Relaxed structures: CdO

In CdO, a fraction x of the Cd atoms was replaced by Ca. Every composition used one cell of 8 atoms with 4 of these sites, and the atoms and the lattice relaxed.

CaCd3O4 (Pm-3m), relaxed in PBEsol (VASP):
{"group": "Pm-3m", "cell": {"a": 4.72}, "sites": [["Ca", "1a", 0, 0, 0], ["Cd", "3c", 0, 0.5, 0.5], ["O", "1b", 0.5, 0.5, 0.5], ["O", "3d", 0, 0, 0.5]]}

CaCdO2 (P4/mmm), relaxed in PBEsol (VASP):
{"group": "P4/mmm", "cell": {"a": 3.352, "c": 4.728}, "sites": [["Ca", "1a", 0, 0, 0], ["Cd", "1d", 0.5, 0.5, 0.5], ["O", "1b", 0, 0, 0.5], ["O", "1c", 0.5, 0.5, 0]]}
